Relaxed structures: Cu2GaAlSe4

A uniaxial stress strained Cu2GaAlSe4 along [001]. Positive strain is tensile. The atoms and the rest of the lattice relaxed, so that the only stress is the imposed one.

Cu2GaAlSe4 (I-4), -0.5% uniaxial strain along [001], relaxed in PBE (VASP):
{"group": "I-4", "cell": {"a": 5.675, "c": 11.158}, "sites": [["Al", "2b", 0, 0, 0.5], ["Cu", "2a", 0, 0, 0], ["Cu", "2d", 0, 0.5, 0.75], ["Ga", "2c", 0, 0.5, 0.25], ["Se", "8g", 0.2474, 0.7481, 0.6237]]}

Cu2GaAlSe4 (I-4), -1% uniaxial strain along [001], relaxed in PBE (VASP):
{"group": "I-4", "cell": {"a": 5.686, "c": 11.102}, "sites": [["Al", "2b", 0, 0, 0.5], ["Cu", "2a", 0, 0, 0], ["Cu", "2d", 0, 0.5, 0.75], ["Ga", "2c", 0, 0.5, 0.25], ["Se", "8g", 0.2474, 0.7482, 0.6237]]}

Cu2GaAlSe4 (I-4), -1.5% uniaxial strain along [001], relaxed in PBE (VASP):
{"group": "I-4", "cell": {"a": 5.696, "c": 11.046}, "sites": [["Al", "2b", 0, 0, 0.5], ["Cu", "2a", 0, 0, 0], ["Cu", "2d", 0, 0.5, 0.75], ["Ga", "2c", 0, 0.5, 0.25], ["Se", "8g", 0.2474, 0.7483, 0.6236]]}

Cu2GaAlSe4 (I-4), -1.5% uniaxial strain along [001], other dimensions held, relaxed in PBE (VASP):
{"group": "I-4", "cell": {"a": 5.664, "c": 11.046}, "sites": [["Al", "2b", 0, 0, 0.5], ["Cu", "2a", 0, 0, 0], ["Cu", "2d", 0, 0.5, 0.75], ["Ga", "2c", 0, 0.5, 0.25], ["Se", "8g", 0.2475, 0.7479, 0.6237]]}
